Computed properties of CoCuAl (Fmmm)

The starting structure is that of Al2Cu (I4/mcm), with half of the Al replaced by Co in one ordered arrangement.

How was it computed?
VASP relaxed the cell in PBEsol, with PBE PAW potentials (Al, Co, Cu), a 500 eV cutoff, Gaussian smearing of 0.1 eV. That geometry also served for r2SCAN (VASP).

Computing times, on virtual CPUs of a shared server
Method | k-points | One run
PBEsol (VASP) | 10×10×10 | 3.6 min on 4 CPUs
r2SCAN (VASP) | 10×10×10 | 21 min on 12 CPUs
One run is the wall time to compute the 6-atom cell from scratch, at fixed geometry with those k-points, plus any analysis of its bands, orbitals and charges, which differs between methods.

A machine-learned potential finds that this structure, once disturbed, distorts and gains at least 261 meV per atom. The density of states is a broadened average over interpolated bands, and can be 20% or more from the value at the Fermi level itself. Bulk CoCuAl was computed with parallel spins. At its relaxed geometry under PBEsol, one antiparallel start ends about 140 meV per magnetic atom higher, and no other order was tried.

What does the calculation predict?
Formation energy (eV/atom): PBEsol gives 0.053
Spin moment per atom (μB): PBEsol gives 0.37, r2SCAN gives 0.45
Volume per atom (Å³): PBEsol gives 12.39
Density of states at E_F (states/eV per atom): PBEsol gives 0.58, r2SCAN gives 0.56

It has no band gap in PBEsol, and the states at the Fermi level are mainly Co d. The force field EAM disagrees on the volume per atom, giving 13.77 Å³. The machine-learned potential MACE-MPA-0 has no result, as it relaxes the parent to another structure.

What is known of its stability?
In PBEsol it is unstable against its elements.

Where are the atoms?
data_CoCuAl
_symmetry_space_group_name_H-M 'Fmmm'
_symmetry_Int_Tables_number 69
_cell_length_a 4.596
_cell_length_b 7.74
_cell_length_c 8.359
_cell_angle_alpha 90
_cell_angle_beta 90
_cell_angle_gamma 90
loop_
_atom_site_label
_atom_site_fract_x
_atom_site_fract_y
_atom_site_fract_z
Al1 0 0 0.3503
Co1 0 0.1459 0
Cu1 0.25 0.25 0.25